Crystal record: Mn3CoSn4 (P4/mmm)

This crystal was built from Mn3CoAl4 (P4/mmm) by replacing Al by Sn.

The geometry is from r2SCAN (VASP, 500 eV cutoff) under symmetry constraints. Single-point runs followed with all-electron LDA (FLEUR). Values from PBEsol (VASP) and the machine-learned potential MACE-MPA-0 follow a separate relaxation.

Computing times, on virtual CPUs of a shared Intel Xeon server
Method | k-points | One run
r2SCAN (VASP) | 12×12×3 | not given
r2SCAN (GPAW) | 12×12×3 | 8.9 min on 8 CPUs
PBEsol (VASP) | 12×12×3 | not given
LDA (FLEUR) | 12×12×3 | not given
MS0 (VASP) | 12×12×3 | not given
MACE-MPA-0 | n/a | under 1 s on 1 CPU
PBEsol+DMFT (w2dynamics) | 12×12×2 | not given
One run is the wall time to compute the 8-atom cell from scratch, at fixed geometry with those k-points, plus any analysis of its bands, orbitals and charges, which differs between methods. DMFT's k-points and times are for primitive cells, which can have fewer atoms, and one run covers its bands and all the iterations of its loop.

r2SCAN tends to overstate a metal's moments. The formation energy's elemental references include antiferromagnetic fcc Mn. The density of states is a broadened average over interpolated bands, and can be 20% or more from the value at the Fermi level itself. The spins were started parallel, and another order may lie lower.

data_Mn3CoSn4
_symmetry_space_group_name_H-M 'P4/mmm'
_symmetry_Int_Tables_number 123
_cell_length_a 3.091
_cell_length_b 3.091
_cell_length_c 15.494
_cell_angle_alpha 90
_cell_angle_beta 90
_cell_angle_gamma 90
loop_
_atom_site_label
_atom_site_fract_x
_atom_site_fract_y
_atom_site_fract_z
Sn1 0.5 0.5 0.1334
Sn2 0.5 0.5 0.3953
Mn1 0 0 0
Mn2 0 0 0.2684
Co1 0 0 0.5

Property | Method and value
Formation energy (eV/atom) | r2SCAN gives 0.162, PBEsol gives 0.208, MACE-MPA-0 gives 0.188
Spin moment per atom (μB) | r2SCAN gives 1.54, PBEsol gives 1.21, LDA gives 1.31
Volume per atom (Å³) | r2SCAN gives 18.51, PBEsol gives 16.73, MACE-MPA-0 gives 18.11
Density of states at E_F (states/eV per atom) | r2SCAN gives 0.64, PBEsol gives 0.67, LDA gives 0.76

It has no band gap in r2SCAN. Dynamical mean-field theory (PBEsol+DMFT in w2dynamics; U = 7.3 eV and J = 0.88 eV on Co d; U = 6 eV and J = 0.76 eV on Mn d) describes the paramagnet at 600 K. Such results depend on U and J. The paramagnet is a bad metal, in which d electrons of Mn scatter too strongly to form quasiparticles, so it has no mass enhancement. It has unscreened d moments of up to 3.6 μB.

At 0 K, MACE-MPA-0 finds almost no stiffness against one strain. In r2SCAN it is unstable against its elements.